Relaxed structures: Tl2SnCl6

In Tl2SnCl6, a fraction x of the Tl atoms was replaced by Cs. Every composition used one cell of 18 atoms with 4 of these sites, and the atoms and the lattice relaxed.

Tl2SnCl6 (I4/mmm), relaxed in r2SCAN:
{"group": "I4/mmm", "cell": {"a": 7.086, "c": 10.023}, "sites": [["Cl", "4e", 0, 0, 0.2439], ["Cl", "8h", 0.2439, 0.2439, 0], ["Sn", "2a", 0, 0, 0], ["Tl", "4d", 0, 0.5, 0.25]]}

Tl2SnCl6 (I4/mmm), relaxed in PBEsol:
{"group": "I4/mmm", "cell": {"a": 6.984, "c": 9.88}, "sites": [["Cl", "4e", 0, 0, 0.247], ["Cl", "8h", 0.247, 0.247, 0], ["Sn", "2a", 0, 0, 0], ["Tl", "4d", 0, 0.5, 0.25]]}

Tl2SnCl6 (I4/mmm), relaxed in r2SCAN+rVV10:
{"group": "I4/mmm", "cell": {"a": 6.979, "c": 9.872}, "sites": [["Cl", "4e", 0, 0, 0.247], ["Cl", "8h", 0.2471, 0.2471, 0], ["Sn", "2a", 0, 0, 0], ["Tl", "4d", 0, 0.5, 0.25]]}

CsTl3Sn2Cl12 (P-4m2), relaxed in PBEsol:
{"group": "P-4m2", "cell": {"a": 7.072, "c": 9.978}, "sites": [["Cl", "2g", 0, 0.5, 0.0004], ["Cl", "2g", 0, 0.5, 0.49], ["Cl", "8l", 0.2425, 0.2537, 0.2441], ["Cs", "1c", 0.5, 0.5, 0.5], ["Sn", "2g", 0, 0.5, 0.2443], ["Tl", "1a", 0, 0, 0], ["Tl", "1b", 0.5, 0.5, 0], ["Tl", "1d", 0, 0, 0.5]]}

CsTl3Sn2Cl12 (P-4m2), relaxed in r2SCAN+rVV10:
{"group": "P-4m2", "cell": {"a": 7.056, "c": 9.956}, "sites": [["Cl", "2g", 0, 0.5, 0.0008], ["Cl", "2g", 0, 0.5, 0.4913], ["Cl", "8l", 0.2429, 0.2533, 0.2449], ["Cs", "1c", 0.5, 0.5, 0.5], ["Sn", "2g", 0, 0.5, 0.2452], ["Tl", "1a", 0, 0, 0], ["Tl", "1b", 0.5, 0.5, 0], ["Tl", "1d", 0, 0, 0.5]]}

CsTlSnCl6 (F-43m), relaxed in r2SCAN:
{"group": "F-43m", "cell": {"a": 10.249}, "sites": [["Cl", "24f", 0, 0, 0.2391], ["Cs", "4d", 0.25, 0.25, 0.75], ["Sn", "4a", 0, 0, 0], ["Tl", "4c", 0.25, 0.25, 0.25]]}

CsTlSnCl6 (F-43m), relaxed in r2SCAN+rVV10:
{"group": "F-43m", "cell": {"a": 10.075}, "sites": [["Cl", "24f", 0, 0, 0.2428], ["Cs", "4d", 0.25, 0.25, 0.75], ["Sn", "4a", 0, 0, 0], ["Tl", "4c", 0.25, 0.25, 0.25]]}

Cs3TlSn2Cl12 (P-4m2), relaxed in PBEsol:
{"group": "P-4m2", "cell": {"a": 7.243, "c": 10.219}, "sites": [["Cl", "2g", 0, 0.5, 0.0161], ["Cl", "2g", 0, 0.5, 0.4952], ["Cl", "8l", 0.2371, 0.2588, 0.2563], ["Cs", "1a", 0, 0, 0], ["Cs", "1b", 0.5, 0.5, 0], ["Cs", "1c", 0.5, 0.5, 0.5], ["Sn", "2g", 0, 0.5, 0.2564], ["Tl", "1d", 0, 0, 0.5]]}

Cs3TlSn2Cl12 (P-4m2), relaxed in r2SCAN+rVV10:
{"group": "P-4m2", "cell": {"a": 7.202, "c": 10.162}, "sites": [["Cl", "2g", 0, 0.5, 0.0137], ["Cl", "2g", 0, 0.5, 0.4955], ["Cl", "8l", 0.2385, 0.2575, 0.2553], ["Cs", "1a", 0, 0, 0], ["Cs", "1b", 0.5, 0.5, 0], ["Cs", "1c", 0.5, 0.5, 0.5], ["Sn", "2g", 0, 0.5, 0.2553], ["Tl", "1d", 0, 0, 0.5]]}

Cs2SnCl6 (I4/mmm), relaxed in r2SCAN:
{"group": "I4/mmm", "cell": {"a": 7.413, "c": 10.482}, "sites": [["Cl", "4e", 0, 0, 0.2342], ["Cl", "8h", 0.2341, 0.2341, 0], ["Cs", "4d", 0, 0.5, 0.25], ["Sn", "2a", 0, 0, 0]]}

Cs2SnCl6 (I4/mmm), relaxed in PBEsol:
{"group": "I4/mmm", "cell": {"a": 7.327, "c": 10.358}, "sites": [["Cl", "4e", 0, 0, 0.2366], ["Cl", "8h", 0.2365, 0.2365, 0], ["Cs", "4d", 0, 0.5, 0.25], ["Sn", "2a", 0, 0, 0]]}

Cs2SnCl6 (I4/mmm), relaxed in r2SCAN+rVV10:
{"group": "I4/mmm", "cell": {"a": 7.272, "c": 10.282}, "sites": [["Cl", "4e", 0, 0, 0.2384], ["Cl", "8h", 0.2384, 0.2384, 0], ["Cs", "4d", 0, 0.5, 0.25], ["Sn", "2a", 0, 0, 0]]}
